Computed properties of Au2Al3Zn (Pn-3m)

This crystal was derived from AuAl2 (Fm-3m) by replacing 25% of the Al by Zn in an ordered pattern.

The geometry is from r2SCAN (our DFT code, 500 eV cutoff) under symmetry constraints. Values from PBEsol (our DFT code), the machine-learned potential MACE-MPA-0 and TM (VASP) follow a separate relaxation.

Computing times, on virtual CPUs of a shared AMD EPYC server
Method | k-points | One run
r2SCAN (our DFT code) | 5×5×5 | 34 s on 1 CPU
r2SCAN (GPAW) | 5×5×5 | not given
PBEsol (our DFT code) | 5×5×5 | 17 s on 1 CPU
TM (VASP) | 5×5×5 | not given
HSE06 (our DFT code) | 5×5×5 | 2.1 min on 4 CPUs
HSE03 (our DFT code) | 5×5×5 | 54 s on 4 CPUs
MACE-MPA-0 | n/a | under 1 s on 1 CPU
One run is the wall time to compute the 12-atom cell from scratch, at fixed geometry with those k-points, plus any analysis of its bands, orbitals and charges, which differs between methods.

TM is Tao and Mo's meta-GGA, which comes from an expansion of the density matrix. The density of states is a broadened average over interpolated bands, and can be 20% or more from the value at the Fermi level itself.

The crystal is cubic (Pn-3m). Its primitive cell in extended XYZ format, in Å:
12
Lattice="0 6.0156 0 0 0 6.0156 6.0156 0 0" pbc="T T T"
Zn 1.504 1.504 1.504
Zn 4.512 4.512 4.512
Al 4.512 1.504 4.512
Al 4.512 4.512 1.504
Al 1.504 4.512 4.512
Al 1.504 4.512 1.504
Al 1.504 1.504 4.512
Al 4.512 1.504 1.504
Au 0 0 0
Au 3.008 0 3.008
Au 3.008 3.008 0
Au 0 3.008 3.008

Property | Method and value
Formation energy (eV/atom) | r2SCAN gives −0.390, PBEsol gives −0.362, MACE-MPA-0 gives −0.359, TM gives −0.199
Volume per atom (Å³) | r2SCAN gives 18.14, PBEsol gives 18.03, MACE-MPA-0 gives 18.71, TM gives 17.87
Bulk modulus (GPa) | PBEsol gives 110, MACE-MPA-0 gives 94
Density of states within 0.4 eV of E_F (states/eV per atom) | r2SCAN gives 0.34, PBEsol gives 0.35, TM gives 0.36

It has no band gap in r2SCAN. It has none in HSE06 or HSE03 either. With 7×7×7 k-points in place of 5×5×5, r2SCAN gives a density of states within 0.4 eV of E_F of 0.31 states/eV per atom.

At 0 K, PBEsol finds no imaginary vibration at the zone centre.